Relaxed structures: Mg6TiO8

A uniaxial stress strained Mg6TiO8 along [001]. Positive strain is tensile. Indices refer to the conventional cell of the ordered crystal (Fm-3m). The atoms and the rest of the lattice relaxed, so that the only stress is the imposed one.

Mg6TiO8 (Fm-3m), relaxed in LDA (VASP):
{"group": "Fm-3m", "cell": {"a": 8.335}, "sites": [["Mg", "24d", 0, 0.25, 0.25], ["O", "8c", 0.25, 0.25, 0.25], ["O", "24e", 0, 0, 0.2327], ["Ti", "4a", 0, 0, 0]]}

Mg6TiO8 (Fm-3m), relaxed in CAM-B3LYP (our DFT code):
{"group": "Fm-3m", "cell": {"a": 8.406}, "sites": [["Mg", "24d", 0, 0.25, 0.25], ["O", "8c", 0.25, 0.25, 0.25], ["O", "24e", 0, 0, 0.2309], ["Ti", "4a", 0, 0, 0]]}

Mg6TiO8 (Fm-3m), -1% uniaxial strain along [001], relaxed in HSE06 (our DFT code):
{"group": "I4/mmm", "cell": {"a": 5.972, "c": 8.339}, "sites": [["Mg", "4c", 0, 0.5, 0], ["Mg", "8f", 0.25, 0.25, 0.25], ["O", "4d", 0, 0.5, 0.25], ["O", "4e", 0, 0, 0.2324], ["O", "8h", 0.2305, 0.2305, 0], ["Ti", "2a", 0, 0, 0]]}

Mg6TiO8 (Fm-3m), -1% uniaxial strain along [001], relaxed in PBEsol (our DFT code):
{"group": "I4/mmm", "cell": {"a": 5.981, "c": 8.352}, "sites": [["Mg", "4c", 0, 0.5, 0], ["Mg", "8f", 0.25, 0.25, 0.25], ["O", "4d", 0, 0.5, 0.25], ["O", "4e", 0, 0, 0.2332], ["O", "8h", 0.2312, 0.2312, 0], ["Ti", "2a", 0, 0, 0]]}

Mg6TiO8 (Fm-3m), -1% uniaxial strain along [001], relaxed in r2SCAN (our DFT code):
{"group": "I4/mmm", "cell": {"a": 5.975, "c": 8.343}, "sites": [["Mg", "4c", 0, 0.5, 0], ["Mg", "8f", 0.25, 0.25, 0.25], ["O", "4d", 0, 0.5, 0.25], ["O", "4e", 0, 0, 0.2334], ["O", "8h", 0.2314, 0.2314, 0], ["Ti", "2a", 0, 0, 0]]}

Mg6TiO8 (Fm-3m), -1% uniaxial strain along [001], relaxed in CAM-B3LYP (our DFT code):
{"group": "I4/mmm", "cell": {"a": 5.961, "c": 8.322}, "sites": [["Mg", "4c", 0, 0.5, 0], ["Mg", "8f", 0.25, 0.25, 0.25], ["O", "4d", 0, 0.5, 0.25], ["O", "4e", 0, 0, 0.2324], ["O", "8h", 0.2304, 0.2304, 0], ["Ti", "2a", 0, 0, 0]]}

Mg6TiO8 (Fm-3m), +1% uniaxial strain along [001], relaxed in HSE06 (our DFT code):
{"group": "I4/mmm", "cell": {"a": 5.941, "c": 8.507}, "sites": [["Mg", "4c", 0, 0.5, 0], ["Mg", "8f", 0.25, 0.25, 0.25], ["O", "4d", 0, 0.5, 0.25], ["O", "4e", 0, 0, 0.2295], ["O", "8h", 0.2313, 0.2313, 0], ["Ti", "2a", 0, 0, 0]]}

Mg6TiO8 (Fm-3m), +1% uniaxial strain along [001], relaxed in PBEsol (our DFT code):
{"group": "I4/mmm", "cell": {"a": 5.95, "c": 8.521}, "sites": [["Mg", "4c", 0, 0.5, 0], ["Mg", "8f", 0.25, 0.25, 0.25], ["O", "4d", 0, 0.5, 0.25], ["O", "4e", 0, 0, 0.2302], ["O", "8h", 0.232, 0.232, 0], ["Ti", "2a", 0, 0, 0]]}

Mg6TiO8 (Fm-3m), +1% uniaxial strain along [001], relaxed in r2SCAN (our DFT code):
{"group": "I4/mmm", "cell": {"a": 5.944, "c": 8.511}, "sites": [["Mg", "4c", 0, 0.5, 0], ["Mg", "8f", 0.25, 0.25, 0.25], ["O", "4d", 0, 0.5, 0.25], ["O", "4e", 0, 0, 0.2304], ["O", "8h", 0.2322, 0.2322, 0], ["Ti", "2a", 0, 0, 0]]}

Mg6TiO8 (Fm-3m), +1% uniaxial strain along [001], relaxed in CAM-B3LYP (our DFT code):
{"group": "I4/mmm", "cell": {"a": 5.928, "c": 8.49}, "sites": [["Mg", "4c", 0, 0.5, 0], ["Mg", "8f", 0.25, 0.25, 0.25], ["O", "4d", 0, 0.5, 0.25], ["O", "4e", 0, 0, 0.2295], ["O", "8h", 0.2313, 0.2313, 0], ["Ti", "2a", 0, 0, 0]]}

Mg6TiO8 (Fm-3m), +2% uniaxial strain along [001], relaxed in HSE06 (our DFT code):
{"group": "I4/mmm", "cell": {"a": 5.926, "c": 8.592}, "sites": [["Mg", "4c", 0, 0.5, 0], ["Mg", "8f", 0.25, 0.25, 0.25], ["O", "4d", 0, 0.5, 0.25], ["O", "4e", 0, 0, 0.2281], ["O", "8h", 0.2317, 0.2317, 0], ["Ti", "2a", 0, 0, 0]]}

Mg6TiO8 (Fm-3m), +2% uniaxial strain along [001], relaxed in PBEsol (our DFT code):
{"group": "I4/mmm", "cell": {"a": 5.936, "c": 8.605}, "sites": [["Mg", "4c", 0, 0.5, 0], ["Mg", "8f", 0.25, 0.25, 0.25], ["O", "4d", 0, 0.5, 0.25], ["O", "4e", 0, 0, 0.2288], ["O", "8h", 0.2324, 0.2324, 0], ["Ti", "2a", 0, 0, 0]]}

Mg6TiO8 (Fm-3m), +2% uniaxial strain along [001], relaxed in r2SCAN (our DFT code):
{"group": "I4/mmm", "cell": {"a": 5.93, "c": 8.596}, "sites": [["Mg", "4c", 0, 0.5, 0], ["Mg", "8f", 0.25, 0.25, 0.25], ["O", "4d", 0, 0.5, 0.25], ["O", "4e", 0, 0, 0.229], ["O", "8h", 0.2326, 0.2326, 0], ["Ti", "2a", 0, 0, 0]]}

Mg6TiO8 (Fm-3m), +2% uniaxial strain along [001], relaxed in LDA (VASP):
{"group": "I4/mmm", "cell": {"a": 5.865, "c": 8.502}, "sites": [["Mg", "4c", 0, 0.5, 0], ["Mg", "8f", 0.25, 0.25, 0.25], ["O", "4d", 0, 0.5, 0.25], ["O", "4e", 0, 0, 0.2297], ["O", "8h", 0.2334, 0.2334, 0], ["Ti", "2a", 0, 0, 0]]}

Mg6TiO8 (Fm-3m), +2% uniaxial strain along [001], relaxed in CAM-B3LYP (our DFT code):
{"group": "I4/mmm", "cell": {"a": 5.913, "c": 8.574}, "sites": [["Mg", "4c", 0, 0.5, 0], ["Mg", "8f", 0.25, 0.25, 0.25], ["O", "4d", 0, 0.5, 0.25], ["O", "4e", 0, 0, 0.2281], ["O", "8h", 0.2316, 0.2316, 0], ["Ti", "2a", 0, 0, 0]]}

Mg6TiO8 (Fm-3m), +2% uniaxial strain along [001], other dimensions held, relaxed in HSE06 (our DFT code):
{"group": "I4/mmm", "cell": {"a": 5.956, "c": 8.592}, "sites": [["Mg", "4c", 0, 0.5, 0], ["Mg", "8f", 0.25, 0.25, 0.25], ["O", "4d", 0, 0.5, 0.25], ["O", "4e", 0, 0, 0.2281], ["O", "8h", 0.231, 0.231, 0], ["Ti", "2a", 0, 0, 0]]}

Mg6TiO8 (Fm-3m), +2% uniaxial strain along [001], other dimensions held, relaxed in PBEsol (our DFT code):
{"group": "I4/mmm", "cell": {"a": 5.965, "c": 8.605}, "sites": [["Mg", "4c", 0, 0.5, 0], ["Mg", "8f", 0.25, 0.25, 0.25], ["O", "4d", 0, 0.5, 0.25], ["O", "4e", 0, 0, 0.2288], ["O", "8h", 0.2317, 0.2317, 0], ["Ti", "2a", 0, 0, 0]]}

Mg6TiO8 (Fm-3m), +2% uniaxial strain along [001], other dimensions held, relaxed in r2SCAN (our DFT code):
{"group": "I4/mmm", "cell": {"a": 5.959, "c": 8.596}, "sites": [["Mg", "4c", 0, 0.5, 0], ["Mg", "8f", 0.25, 0.25, 0.25], ["O", "4d", 0, 0.5, 0.25], ["O", "4e", 0, 0, 0.229], ["O", "8h", 0.2319, 0.2319, 0], ["Ti", "2a", 0, 0, 0]]}

Mg6TiO8 (Fm-3m), +2% uniaxial strain along [001], other dimensions held, relaxed in CAM-B3LYP (our DFT code):
{"group": "I4/mmm", "cell": {"a": 5.944, "c": 8.574}, "sites": [["Mg", "4c", 0, 0.5, 0], ["Mg", "8f", 0.25, 0.25, 0.25], ["O", "4d", 0, 0.5, 0.25], ["O", "4e", 0, 0, 0.2281], ["O", "8h", 0.2309, 0.2309, 0], ["Ti", "2a", 0, 0, 0]]}
